Relaxed structures: CuBiSF2

Films of CuBiSF2 with (110) faces were cut to different thicknesses. Each has the bulk's composition, and bare surfaces. Indices refer to the conventional cell of the ordered crystal (Cmcm). The in-plane lattice was held at the bulk's, and all atoms relaxed.

The (110) surface of CuBiSF2 (Cmcm), 3.7 Å film, relaxed in HSE06:
10
Lattice="7.2062 0 0 0 6.9063 0 0 0 15.3138" pbc="T T F"
F 0.465 5.249 6.602
F 3.138 5.249 6.602
S 1.802 2.151 6.925
Bi 5.405 4.882 7.248
Cu 0 1.183 7.657
Cu 3.603 1.183 7.657
Bi 1.802 4.391 8.066
S 5.405 0.215 8.389
F 4.068 4.024 8.712
F 6.741 4.024 8.712

The (110) surface of CuBiSF2 (Cmcm), 3.7 Å film, relaxed in PBEsol:
10
Lattice="7.2176 0 0 0 6.5634 0 0 0 15.3138" pbc="T T F"
F 0.426 5.014 6.543
F 3.183 5.014 6.543
S 1.804 1.988 6.915
Bi 5.413 4.556 7.265
Cu 0 1.125 7.657
Cu 3.609 1.125 7.657
Bi 1.804 4.256 8.048
S 5.413 0.261 8.399
F 4.034 3.798 8.77
F 6.792 3.798 8.77

The (110) surface of CuBiSF2 (Cmcm), 3.7 Å film, relaxed in r2SCAN:
10
Lattice="7.2511 0 0 0 6.6039 0 0 0 15.3138" pbc="T T F"
F 0.459 5.088 6.615
F 3.167 5.088 6.615
S 1.813 2.029 6.933
Bi 5.438 4.591 7.216
Cu 0 1.131 7.657
Cu 3.626 1.131 7.657
Bi 1.813 4.275 8.097
S 5.438 0.234 8.381
F 4.084 3.779 8.699
F 6.792 3.779 8.699

The (110) surface of CuBiSF2 (Cmcm), 7.3 Å film, relaxed in HSE06:
20
Lattice="7.2062 0 0 0 6.9063 0 0 0 18.9876" pbc="T T F"
F 0.426 5.402 6.438
F 3.177 5.402 6.438
S 1.802 2.322 6.783
Bi 5.405 4.969 6.973
Cu 0.042 1.302 7.525
Cu 3.561 1.302 7.525
Bi 1.802 4.563 7.972
S 5.405 0.322 8.137
F 4.112 4.177 8.528
F 6.697 4.177 8.528
F 0.509 6.279 10.459
F 3.094 6.279 10.459
S 1.802 3.228 10.851
Bi 5.405 5.894 11.015
Cu 3.645 2.248 11.463
Cu 7.164 2.248 11.463
Bi 1.802 5.487 12.015
S 5.405 1.228 12.204
F 4.029 5.055 12.549
F 6.78 5.055 12.549

The (110) surface of CuBiSF2 (Cmcm), 7.3 Å film, relaxed in PBEsol:
20
Lattice="7.2176 0 0 0 6.5634 0 0 0 18.9876" pbc="T T F"
F 0.367 5.128 6.466
F 3.242 5.128 6.466
S 1.804 2.126 6.962
Bi 5.413 4.605 7.032
Cu 0.056 1.238 7.792
Cu 3.553 1.238 7.792
Bi 1.804 4.441 8.079
S 5.413 0.305 8.268
F 4.106 3.914 8.662
F 6.72 3.914 8.662
F 0.497 6.023 10.326
F 3.111 6.023 10.326
S 1.804 3.068 10.72
Bi 5.413 5.496 10.909
Cu 3.665 2.136 11.195
Cu 7.162 2.136 11.195
S 5.413 1.248 12.026
Bi 1.804 5.332 11.956
F 3.975 4.809 12.522
F 6.851 4.809 12.522

The (110) surface of CuBiSF2 (Cmcm), 7.3 Å film, relaxed in r2SCAN:
20
Lattice="7.2511 0 0 0 6.6039 0 0 0 18.9876" pbc="T T F"
F 0.394 5.221 6.475
F 3.232 5.221 6.475
S 1.813 2.194 6.899
Bi 5.438 4.686 6.995
Cu 0.051 1.273 7.697
Cu 3.575 1.273 7.697
Bi 1.813 4.485 8.048
S 5.438 0.339 8.22
F 4.133 3.965 8.595
F 6.744 3.965 8.595
F 0.507 6.033 10.393
F 3.118 6.033 10.393
S 1.813 3.056 10.768
Bi 5.438 5.513 10.939
Cu 3.676 2.122 11.29
Cu 7.201 2.122 11.29
Bi 1.813 5.312 11.993
S 5.438 1.201 12.089
F 4.019 4.777 12.512
F 6.857 4.777 12.512

The (110) surface of CuBiSF2 (Cmcm), 11.0 Å film, relaxed in HSE06:
30
Lattice="7.2062 0 0 0 6.9063 0 0 0 22.6615" pbc="T T F"
F 0.419 5.554 6.335
F 3.184 5.554 6.335
S 1.802 2.482 6.68
Bi 5.405 5.098 6.826
Cu 0.053 1.44 7.413
Cu 3.55 1.44 7.413
Bi 1.802 4.718 7.89
S 5.405 0.457 7.989
F 4.123 4.318 8.404
F 6.686 4.318 8.404
F 0.467 6.405 10.27
F 3.136 6.405 10.27
S 1.802 3.396 10.71
Bi 5.405 5.976 10.729
Cu 0 2.367 11.331
Cu 3.603 2.367 11.331
Bi 1.802 5.664 11.932
S 5.405 1.338 11.952
F 4.07 5.235 12.391
F 6.739 5.235 12.391
F 0.52 0.415 14.258
F 3.083 0.415 14.258
S 1.802 4.276 14.672
Bi 5.405 0.015 14.772
Cu 3.656 3.293 15.248
Cu 7.154 3.293 15.248
Bi 1.802 6.542 15.836
S 5.405 2.251 15.981
F 4.022 6.085 16.327
F 6.787 6.085 16.327

The (110) surface of CuBiSF2 (Cmcm), 11.0 Å film, relaxed in PBEsol:
30
Lattice="7.2176 0 0 0 6.5634 0 0 0 22.6615" pbc="T T F"
F 0.366 5.249 6.466
F 3.243 5.249 6.466
S 1.804 2.264 6.887
Bi 5.413 4.675 6.954
Cu 0.069 1.313 7.663
Cu 3.539 1.313 7.663
S 5.413 0.407 8.139
Bi 1.804 4.54 8.1
F 4.123 3.995 8.609
F 6.704 3.995 8.609
F 0.44 6.095 10.213
F 3.169 6.095 10.213
S 1.804 3.207 10.745
Bi 5.413 5.548 10.668
Cu 0 2.249 11.331
Cu 3.609 2.249 11.331
S 5.413 1.291 11.917
Bi 1.804 5.514 11.993
F 4.048 4.967 12.449
F 6.778 4.967 12.449
F 0.514 0.503 14.052
F 3.095 0.503 14.052
S 1.804 4.091 14.523
Bi 5.413 6.522 14.561
Cu 3.678 3.186 14.998
Cu 7.148 3.186 14.998
Bi 1.804 6.386 15.708
S 5.413 2.235 15.775
F 3.974 5.813 16.196
F 6.852 5.813 16.196

The (110) surface of CuBiSF2 (Cmcm), 11.0 Å film, relaxed in r2SCAN:
30
Lattice="7.2511 0 0 0 6.6039 0 0 0 22.6615" pbc="T T F"
F 0.385 5.303 6.427
F 3.24 5.303 6.427
S 1.813 2.294 6.829
Bi 5.438 4.734 6.895
Cu 0.065 1.331 7.598
Cu 3.56 1.331 7.598
Bi 1.813 4.571 8.024
S 5.438 0.412 8.09
F 4.145 4.034 8.52
F 6.731 4.034 8.52
F 0.442 6.128 10.226
F 3.183 6.128 10.226
S 1.813 3.23 10.745
Bi 5.438 5.595 10.689
Cu 0 2.263 11.331
Cu 3.626 2.263 11.331
S 5.438 1.296 11.917
Bi 1.813 5.535 11.972
F 4.068 5.002 12.435
F 6.809 5.002 12.435
F 0.52 0.492 14.141
F 3.106 0.492 14.141
S 1.813 4.114 14.572
Bi 5.438 6.559 14.638
Cu 3.691 3.195 15.063
Cu 7.186 3.195 15.063
S 5.438 2.232 15.833
Bi 1.813 6.396 15.766
F 4.011 5.827 16.235
F 6.866 5.827 16.235

The (110) surface of CuBiSF2 (Cmcm), 14.7 Å film, relaxed in HSE06:
40
Lattice="7.2062 0 0 0 6.9063 0 0 0 26.3353" pbc="T T F"
F 0.417 5.691 6.245
F 3.186 5.691 6.245
S 1.802 2.621 6.596
Bi 5.405 5.226 6.721
Cu 0.056 1.572 7.324
Cu 3.547 1.572 7.324
Bi 1.802 4.858 7.81
S 5.405 0.587 7.885
F 4.127 4.453 8.307
F 6.683 4.453 8.307
F 0.457 6.541 10.163
F 3.146 6.541 10.163
S 1.802 3.549 10.615
Bi 5.405 6.095 10.582
Cu 0.013 2.498 11.224
Cu 3.59 2.498 11.224
S 5.405 1.468 11.803
Bi 1.802 5.818 11.863
F 4.079 5.376 12.282
F 6.73 5.376 12.282
F 0.476 0.541 14.053
F 3.127 0.541 14.053
Bi 5.405 0.099 14.473
S 1.802 4.448 14.533
Cu 3.616 3.418 15.111
Cu 7.194 3.418 15.111
S 5.405 2.367 15.72
Bi 1.802 6.728 15.753
F 4.06 6.281 16.172
F 6.749 6.281 16.172
F 0.524 1.464 18.028
F 3.079 1.464 18.028
Bi 5.405 1.059 18.525
S 1.802 5.329 18.451
Cu 3.659 4.344 19.011
Cu 7.15 4.344 19.011
Bi 1.802 0.69 19.615
S 5.405 3.296 19.739
F 4.02 0.226 20.09
F 6.789 0.226 20.09

The (110) surface of CuBiSF2 (Cmcm), 14.7 Å film, relaxed in PBEsol:
40
Lattice="7.2176 0 0 0 6.5634 0 0 0 26.3353" pbc="T T F"
F 0.362 5.377 6.439
F 3.247 5.377 6.439
S 1.804 2.39 6.885
Bi 5.413 4.8 6.903
Cu 0.074 1.436 7.671
Cu 3.535 1.436 7.671
S 5.413 0.521 8.113
Bi 1.804 4.675 8.093
F 4.128 4.117 8.57
F 6.698 4.117 8.57
F 0.435 6.193 10.199
F 3.174 6.193 10.199
Bi 5.413 5.617 10.587
S 1.804 3.331 10.702
Cu 0.016 2.326 11.242
Cu 3.593 2.326 11.242
S 5.413 1.389 11.806
Bi 1.804 5.622 12.027
F 4.066 5.048 12.415
F 6.761 5.048 12.415
F 0.457 0.575 13.92
F 3.152 0.575 13.92
Bi 5.413 0.001 14.309
S 1.804 4.234 14.529
Cu 3.625 3.297 15.094
Cu 7.201 3.297 15.094
S 5.413 2.292 15.633
Bi 1.804 0.006 15.748
F 4.043 5.993 16.136
F 6.783 5.993 16.136
F 0.52 1.506 17.765
F 3.089 1.506 17.765
Bi 5.413 0.948 18.242
S 1.804 5.102 18.222
Cu 3.683 4.186 18.664
Cu 7.144 4.186 18.664
Bi 1.804 0.822 19.433
S 5.413 3.233 19.45
F 3.971 0.246 19.897
F 6.856 0.246 19.897

The (110) surface of CuBiSF2 (Cmcm), 14.7 Å film, relaxed in r2SCAN:
40
Lattice="7.2511 0 0 0 6.6039 0 0 0 26.3353" pbc="T T F"
F 0.384 5.432 6.377
F 3.242 5.432 6.377
S 1.813 2.423 6.786
Bi 5.438 4.859 6.823
Cu 0.068 1.455 7.558
Cu 3.557 1.455 7.558
S 5.438 0.531 8.03
Bi 1.813 4.7 7.986
F 4.15 4.157 8.457
F 6.726 4.157 8.457
F 0.435 6.23 10.174
F 3.19 6.23 10.174
Bi 5.438 5.676 10.582
S 1.813 3.346 10.681
Cu 0.015 2.35 11.255
Cu 3.61 2.35 11.255
S 5.438 1.393 11.807
Bi 1.813 5.642 11.96
F 4.083 5.088 12.364
F 6.793 5.088 12.364
F 0.458 0.569 13.971
F 3.168 0.569 13.971
Bi 5.438 0.016 14.376
S 1.813 4.265 14.528
Cu 3.641 3.307 15.08
Cu 7.236 3.307 15.08
S 5.438 2.311 15.654
Bi 1.813 6.585 15.753
F 4.061 6.031 16.161
F 6.816 6.031 16.161
F 0.525 1.501 17.879
F 3.101 1.501 17.879
Bi 5.438 0.957 18.349
S 1.813 5.126 18.305
Cu 3.694 4.202 18.777
Cu 7.183 4.202 18.777
Bi 1.813 0.799 19.513
S 5.438 3.235 19.549
F 4.009 0.226 19.959
F 6.867 0.226 19.959
